Relaxed structures: In4Al2N3As3

Biaxial strain was applied to In4Al2N3As3 in the (001) plane. Positive strain is tensile. Indices refer to the conventional cell of the ordered crystal (Pmm2). The atoms and the rest of the lattice relaxed, so that the only stress is the imposed one.

In4Al2N3As3 (Pmm2), -1% biaxial strain in the (001) plane, relaxed in PBEsol (VASP):
{"group": "Pmm2", "cell": {"a": 3.589, "b": 3.876, "c": 16.402}, "sites": [["Al", "1b", 0, 0.5, 0.2247], ["Al", "1b", 0, 0.5, 0.5457], ["As", "1a", 0, 0, 0.3129], ["As", "1a", 0, 0, 0.6344], ["As", "1d", 0.5, 0.5, 0.8474], ["In", "1b", 0, 0.5, 0.9624], ["In", "1c", 0.5, 0, 0.1039], ["In", "1c", 0.5, 0, 0.4252], ["In", "1c", 0.5, 0, 0.7464], ["N", "1a", 0, 0, 0.0291], ["N", "1d", 0.5, 0.5, 0.173], ["N", "1d", 0.5, 0.5, 0.495]]}

In4Al2N3As3 (Pmm2), -2% biaxial strain in the (001) plane, relaxed in PBEsol (VASP):
{"group": "Pmm2", "cell": {"a": 3.553, "b": 3.837, "c": 16.641}, "sites": [["Al", "1b", 0, 0.5, 0.2249], ["Al", "1b", 0, 0.5, 0.5464], ["As", "1a", 0, 0, 0.3132], ["As", "1a", 0, 0, 0.635], ["As", "1d", 0.5, 0.5, 0.8472], ["In", "1b", 0, 0.5, 0.9618], ["In", "1c", 0.5, 0, 0.1033], ["In", "1c", 0.5, 0, 0.4253], ["In", "1c", 0.5, 0, 0.7465], ["N", "1a", 0, 0, 0.0284], ["N", "1d", 0.5, 0.5, 0.173], ["N", "1d", 0.5, 0.5, 0.4949]]}

In4Al2N3As3 (Pmm2), -3% biaxial strain in the (001) plane, relaxed in PBEsol (VASP):
{"group": "Pmm2", "cell": {"a": 3.517, "b": 3.798, "c": 16.862}, "sites": [["Al", "1b", 0, 0.5, 0.2251], ["Al", "1b", 0, 0.5, 0.547], ["As", "1a", 0, 0, 0.3136], ["As", "1a", 0, 0, 0.6356], ["As", "1d", 0.5, 0.5, 0.847], ["In", "1b", 0, 0.5, 0.961], ["In", "1c", 0.5, 0, 0.1029], ["In", "1c", 0.5, 0, 0.4255], ["In", "1c", 0.5, 0, 0.7466], ["N", "1a", 0, 0, 0.0277], ["N", "1d", 0.5, 0.5, 0.173], ["N", "1d", 0.5, 0.5, 0.495]]}

In4Al2N3As3 (Pmm2), -3% biaxial strain in the (001) plane, other dimensions held, relaxed in PBEsol (VASP):
{"group": "Pmm2", "cell": {"a": 3.517, "b": 3.798, "c": 16.163}, "sites": [["Al", "1b", 0, 0.5, 0.2248], ["Al", "1b", 0, 0.5, 0.5456], ["As", "1a", 0, 0, 0.3129], ["As", "1a", 0, 0, 0.6343], ["As", "1d", 0.5, 0.5, 0.8474], ["In", "1b", 0, 0.5, 0.9623], ["In", "1c", 0.5, 0, 0.1043], ["In", "1c", 0.5, 0, 0.4256], ["In", "1c", 0.5, 0, 0.7465], ["N", "1a", 0, 0, 0.0284], ["N", "1d", 0.5, 0.5, 0.173], ["N", "1d", 0.5, 0.5, 0.4948]]}
